Relaxed structures: ThOsH6

In ThOsH6, every Th atom was replaced by Y, La or Lu. Each began in the structure of ThOsH6, and the atoms and the lattice relaxed within its symmetry.

ThOsH6 (R-3m), relaxed in LDA (VASP):
{"group": "R-3m", "cell": {"a": 4.5, "c": 11.266}, "sites": [["H", "18h", 0.04, 0.52, 0.9107], ["Os", "3b", 0, 0, 0.5], ["Th", "3a", 0, 0, 0]]}

ThOsH6 (R-3m), relaxed in SCAN+rVV10 (VASP):
{"group": "R-3m", "cell": {"a": 4.522, "c": 11.502}, "sites": [["H", "18h", 0.0291, 0.5146, 0.9108], ["Os", "3b", 0, 0, 0.5], ["Th", "3a", 0, 0, 0]]}

YOsH6 (R-3m), spin-polarized, unstable to distortion according to a learned potential, relaxed in PBEsol (our DFT code):
{"group": "R-3m", "cell": {"a": 4.425, "c": 11.371}, "sites": [["H", "18h", 0.0366, 0.5183, 0.9153], ["Os", "3b", 0, 0, 0.5], ["Y", "3a", 0, 0, 0]]}

YOsH6 (R-3m), spin-polarized, unstable to distortion according to a learned potential, relaxed in LDA (VASP):
{"group": "R-3m", "cell": {"a": 4.385, "c": 11.288}, "sites": [["H", "18h", 0.0399, 0.5199, 0.9164], ["Os", "3b", 0, 0, 0.5], ["Y", "3a", 0, 0, 0]]}

YOsH6 (R-3m), spin-polarized, unstable to distortion according to a learned potential, relaxed in SCAN+rVV10 (VASP):
{"group": "R-3m", "cell": {"a": 4.535, "c": 11.215}, "sites": [["H", "18h", 0.0324, 0.5162, 0.9109], ["Os", "3b", 0, 0, 0.5], ["Y", "3a", 0, 0, 0]]}

LaOsH6 (R-3m), spin-polarized, unstable to distortion according to a learned potential, relaxed in PBEsol (our DFT code):
{"group": "R-3m", "cell": {"a": 4.757, "c": 10.803}, "sites": [["H", "18h", 0.0353, 0.5177, 0.9053], ["La", "3a", 0, 0, 0], ["Os", "3b", 0, 0, 0.5]]}

LaOsH6 (R-3m), spin-polarized, unstable to distortion according to a learned potential, relaxed in LDA (VASP) (doubtful):
{"group": "R-3m", "cell": {"a": 4.743, "c": 10.541}, "sites": [["H", "18h", 0.0398, 0.5199, 0.9048], ["La", "3a", 0, 0, 0], ["Os", "3b", 0, 0, 0.5]]}

LaOsH6 (R-3m), spin-polarized, unstable to distortion according to a learned potential, relaxed in SCAN+rVV10 (VASP):
{"group": "R-3m", "cell": {"a": 4.775, "c": 11.365}, "sites": [["H", "18h", 0.022, 0.511, 0.9069], ["La", "3a", 0, 0, 0], ["Os", "3b", 0, 0, 0.5]]}

LuOsH6 (R-3m), spin-polarized, unstable to distortion according to a learned potential, relaxed in PBEsol (our DFT code):
{"group": "R-3m", "cell": {"a": 4.293, "c": 11.538}, "sites": [["H", "18h", 0.0372, 0.5186, 0.9187], ["Lu", "3a", 0, 0, 0], ["Os", "3b", 0, 0, 0.5]]}

LuOsH6 (R-3m), spin-polarized, unstable to distortion according to a learned potential, relaxed in LDA (VASP):
{"group": "R-3m", "cell": {"a": 4.249, "c": 11.505}, "sites": [["H", "18h", 0.0403, 0.5201, 0.9196], ["Lu", "3a", 0, 0, 0], ["Os", "3b", 0, 0, 0.5]]}

LuOsH6 (R-3m), spin-polarized, unstable to distortion according to a learned potential, relaxed in SCAN+rVV10 (VASP):
{"group": "R-3m", "cell": {"a": 4.391, "c": 11.3}, "sites": [["H", "18h", 0.0354, 0.5177, 0.9145], ["Lu", "3a", 0, 0, 0], ["Os", "3b", 0, 0, 0.5]]}

LaOsH6 (R-3m), held on the lattice of ThOsH6, spin-polarized, relaxed in r2SCAN (our DFT code):
{"group": "R-3m", "cell": {"a": 4.545, "c": 11.63}, "sites": [["H", "18h", 0.0337, 0.5168, 0.9081], ["La", "3a", 0, 0, 0], ["Os", "3b", 0, 0, 0.5]]}

LaOsH6 (R-3m), held on the lattice of ThOsH6, spin-polarized, relaxed in PBEsol (our DFT code):
{"group": "R-3m", "cell": {"a": 4.511, "c": 11.313}, "sites": [["H", "18h", 0.044, 0.522, 0.9079], ["La", "3a", 0, 0, 0], ["Os", "3b", 0, 0, 0.5]]}

LaOsH6 (R-3m), held on the lattice of ThOsH6, spin-polarized, relaxed in LDA (VASP):
{"group": "R-3m", "cell": {"a": 4.5, "c": 11.267}, "sites": [["H", "18h", 0.048, 0.524, 0.907], ["La", "3a", 0, 0, 0], ["Os", "3b", 0, 0, 0.5]]}

LaOsH6 (R-3m), held on the lattice of ThOsH6, spin-polarized, relaxed in SCAN+rVV10 (VASP):
{"group": "R-3m", "cell": {"a": 4.522, "c": 11.502}, "sites": [["H", "18h", 0.0357, 0.5179, 0.9078], ["La", "3a", 0, 0, 0], ["Os", "3b", 0, 0, 0.5]]}
